Relaxed structures: V2Ru5Ir

In V2Ru5Ir, every V atom was replaced by Ti or Nb. Each began in the structure of V2Ru5Ir, and the atoms and the lattice relaxed within its symmetry.

V2Ru5Ir (Amm2), relaxed in BEEF-vdW (VASP):
{"group": "Amm2", "cell": {"a": 4.286, "b": 5.46, "c": 9.48}, "sites": [["Ir", "2b", 0.5, 0, 0.1654], ["Ru", "2a", 0, 0, 0.5047], ["Ru", "4d", 0, 0.2437, 0.7521], ["Ru", "4e", 0.5, 0.2448, 0.9175], ["V", "2a", 0, 0, 0.9996], ["V", "2b", 0.5, 0, 0.6681]]}

V2Ru5Ir (Amm2), relaxed in r2SCAN+D3(BJ)-ATM (our DFT code):
{"group": "Amm2", "cell": {"a": 4.233, "b": 5.404, "c": 9.382}, "sites": [["Ir", "2b", 0.5, 0, 0.1656], ["Ru", "2a", 0, 0, 0.5048], ["Ru", "4d", 0, 0.2434, 0.7524], ["Ru", "4e", 0.5, 0.2446, 0.9175], ["V", "2a", 0, 0, 0.999], ["V", "2b", 0.5, 0, 0.6677]]}

V2Ru5Ir (Amm2), relaxed in HSEsol (our DFT code):
{"group": "Amm2", "cell": {"a": 4.172, "b": 5.354, "c": 9.308}, "sites": [["Ir", "2b", 0.5, 0, 0.165], ["Ru", "2a", 0, 0, 0.5063], ["Ru", "4d", 0, 0.2438, 0.7538], ["Ru", "4e", 0.5, 0.2438, 0.9184], ["V", "2a", 0, 0, 0.9896], ["V", "2b", 0.5, 0, 0.6718]]}

V2Ru5Ir (Amm2), relaxed in HSE06 (our DFT code):
{"group": "Amm2", "cell": {"a": 4.199, "b": 5.39, "c": 9.372}, "sites": [["Ir", "2b", 0.5, 0, 0.165], ["Ru", "2a", 0, 0, 0.5066], ["Ru", "4d", 0, 0.244, 0.7541], ["Ru", "4e", 0.5, 0.2436, 0.9186], ["V", "2a", 0, 0, 0.9874], ["V", "2b", 0.5, 0, 0.6725]]}

Ti2Ru5Ir (Amm2), relaxed in PBEsol (our DFT code):
{"group": "Amm2", "cell": {"a": 4.284, "b": 5.444, "c": 9.489}, "sites": [["Ir", "2b", 0.5, 0, 0.1666], ["Ru", "2a", 0, 0, 0.5032], ["Ru", "4d", 0, 0.2444, 0.7539], ["Ru", "4e", 0.5, 0.2457, 0.9153], ["Ti", "2a", 0, 0, 0.0047], ["Ti", "2b", 0.5, 0, 0.6641]]}

Ti2Ru5Ir (Amm2), relaxed in BEEF-vdW (VASP):
{"group": "Amm2", "cell": {"a": 4.345, "b": 5.516, "c": 9.637}, "sites": [["Ir", "2b", 0.5, 0, 0.166], ["Ru", "2a", 0, 0, 0.5038], ["Ru", "4d", 0, 0.2439, 0.7544], ["Ru", "4e", 0.5, 0.245, 0.9147], ["Ti", "2a", 0, 0, 0.0053], ["Ti", "2b", 0.5, 0, 0.6635]]}

Ti2Ru5Ir (Amm2), relaxed in r2SCAN+D3(BJ)-ATM (our DFT code):
{"group": "Amm2", "cell": {"a": 4.293, "b": 5.45, "c": 9.556}, "sites": [["Ir", "2b", 0.5, 0, 0.1662], ["Ru", "2a", 0, 0, 0.5039], ["Ru", "4d", 0, 0.2431, 0.7555], ["Ru", "4e", 0.5, 0.2443, 0.9137], ["Ti", "2a", 0, 0, 0.0066], ["Ti", "2b", 0.5, 0, 0.6618]]}

Ti2Ru5Ir (Amm2), relaxed in HSEsol (our DFT code):
{"group": "Amm2", "cell": {"a": 4.218, "b": 5.401, "c": 9.521}, "sites": [["Ir", "2b", 0.5, 0, 0.1656], ["Ru", "2a", 0, 0, 0.5056], ["Ru", "4d", 0, 0.2415, 0.7568], ["Ru", "4e", 0.5, 0.2434, 0.9129], ["Ti", "2a", 0, 0, 0.0057], ["Ti", "2b", 0.5, 0, 0.6607]]}

Ti2Ru5Ir (Amm2), relaxed in HSE06 (our DFT code):
{"group": "Amm2", "cell": {"a": 4.246, "b": 5.439, "c": 9.59}, "sites": [["Ir", "2b", 0.5, 0, 0.1656], ["Ru", "2a", 0, 0, 0.5056], ["Ru", "4d", 0, 0.2411, 0.7571], ["Ru", "4e", 0.5, 0.2431, 0.9127], ["Ti", "2a", 0, 0, 0.0061], ["Ti", "2b", 0.5, 0, 0.6602]]}

Nb2Ru5Ir (Amm2), relaxed in PBEsol (our DFT code):
{"group": "Amm2", "cell": {"a": 4.365, "b": 5.504, "c": 9.554}, "sites": [["Ir", "2b", 0.5, 0, 0.1704], ["Nb", "2a", 0, 0, 0.0023], ["Nb", "2b", 0.5, 0, 0.6658], ["Ru", "2a", 0, 0, 0.5], ["Ru", "4d", 0, 0.2488, 0.7539], ["Ru", "4e", 0.5, 0.2496, 0.9153]]}

Nb2Ru5Ir (Amm2), relaxed in BEEF-vdW (VASP):
{"group": "Amm2", "cell": {"a": 4.42, "b": 5.582, "c": 9.697}, "sites": [["Ir", "2b", 0.5, 0, 0.1698], ["Nb", "2a", 0, 0, 0.0026], ["Nb", "2b", 0.5, 0, 0.6655], ["Ru", "2a", 0, 0, 0.5007], ["Ru", "4d", 0, 0.2481, 0.754], ["Ru", "4e", 0.5, 0.2488, 0.9153]]}

Nb2Ru5Ir (Amm2), relaxed in r2SCAN+D3(BJ)-ATM (our DFT code):
{"group": "Amm2", "cell": {"a": 4.371, "b": 5.522, "c": 9.601}, "sites": [["Ir", "2b", 0.5, 0, 0.1703], ["Nb", "2a", 0, 0, 0.0027], ["Nb", "2b", 0.5, 0, 0.665], ["Ru", "2a", 0, 0, 0.5004], ["Ru", "4d", 0, 0.2481, 0.7543], ["Ru", "4e", 0.5, 0.2488, 0.915]]}

Nb2Ru5Ir (Amm2), relaxed in HSEsol (our DFT code):
{"group": "Amm2", "cell": {"a": 4.307, "b": 5.493, "c": 9.504}, "sites": [["Ir", "2b", 0.5, 0, 0.1696], ["Nb", "2a", 0, 0, 0.9987], ["Nb", "2b", 0.5, 0, 0.6669], ["Ru", "2a", 0, 0, 0.5014], ["Ru", "4d", 0, 0.2491, 0.7536], ["Ru", "4e", 0.5, 0.2492, 0.9166]]}

Nb2Ru5Ir (Amm2), relaxed in HSE06 (our DFT code):
{"group": "Amm2", "cell": {"a": 4.333, "b": 5.531, "c": 9.563}, "sites": [["Ir", "2b", 0.5, 0, 0.1695], ["Nb", "2a", 0, 0, 0.9985], ["Nb", "2b", 0.5, 0, 0.6671], ["Ru", "2a", 0, 0, 0.5016], ["Ru", "4d", 0, 0.2491, 0.7535], ["Ru", "4e", 0.5, 0.2491, 0.9167]]}

Nb2Ru5Ir (Amm2), held on the lattice of V2Ru5Ir, relaxed in r2SCAN (our DFT code):
{"group": "Amm2", "cell": {"a": 4.239, "b": 5.414, "c": 9.402}, "sites": [["Ir", "2b", 0.5, 0, 0.1698], ["Nb", "2a", 0, 0, 0.0013], ["Nb", "2b", 0.5, 0, 0.6659], ["Ru", "2a", 0, 0, 0.5008], ["Ru", "4d", 0, 0.2485, 0.7538], ["Ru", "4e", 0.5, 0.2494, 0.9158]]}

Nb2Ru5Ir (Amm2), held on the lattice of V2Ru5Ir, relaxed in PBEsol (our DFT code):
{"group": "Amm2", "cell": {"a": 4.231, "b": 5.385, "c": 9.34}, "sites": [["Ir", "2b", 0.5, 0, 0.1699], ["Nb", "2a", 0, 0, 0.0012], ["Nb", "2b", 0.5, 0, 0.6664], ["Ru", "2a", 0, 0, 0.5005], ["Ru", "4d", 0, 0.249, 0.7535], ["Ru", "4e", 0.5, 0.25, 0.9161]]}

Nb2Ru5Ir (Amm2), held on the lattice of V2Ru5Ir, relaxed in BEEF-vdW (VASP):
{"group": "Amm2", "cell": {"a": 4.286, "b": 5.46, "c": 9.481}, "sites": [["Ir", "2b", 0.5, 0, 0.1695], ["Nb", "2a", 0, 0, 0.0014], ["Nb", "2b", 0.5, 0, 0.6661], ["Ru", "2a", 0, 0, 0.5009], ["Ru", "4d", 0, 0.2485, 0.7536], ["Ru", "4e", 0.5, 0.2494, 0.916]]}

Nb2Ru5Ir (Amm2), held on the lattice of V2Ru5Ir, relaxed in r2SCAN+D3(BJ)-ATM (our DFT code):
{"group": "Amm2", "cell": {"a": 4.233, "b": 5.404, "c": 9.382}, "sites": [["Ir", "2b", 0.5, 0, 0.1698], ["Nb", "2a", 0, 0, 0.0011], ["Nb", "2b", 0.5, 0, 0.666], ["Ru", "2a", 0, 0, 0.5008], ["Ru", "4d", 0, 0.2485, 0.7537], ["Ru", "4e", 0.5, 0.2494, 0.916]]}

Nb2Ru5Ir (Amm2), held on the lattice of V2Ru5Ir, relaxed in HSEsol (our DFT code):
{"group": "Amm2", "cell": {"a": 4.173, "b": 5.353, "c": 9.31}, "sites": [["Ir", "2b", 0.5, 0, 0.1695], ["Nb", "2a", 0, 0, 0.9992], ["Nb", "2b", 0.5, 0, 0.6665], ["Ru", "2a", 0, 0, 0.5013], ["Ru", "4d", 0, 0.2491, 0.7534], ["Ru", "4e", 0.5, 0.2494, 0.9168]]}

Nb2Ru5Ir (Amm2), held on the lattice of V2Ru5Ir, relaxed in HSE06 (our DFT code):
{"group": "Amm2", "cell": {"a": 4.2, "b": 5.39, "c": 9.372}, "sites": [["Ir", "2b", 0.5, 0, 0.1694], ["Nb", "2a", 0, 0, 0.9991], ["Nb", "2b", 0.5, 0, 0.6666], ["Ru", "2a", 0, 0, 0.5014], ["Ru", "4d", 0, 0.249, 0.7533], ["Ru", "4e", 0.5, 0.2494, 0.9169]]}
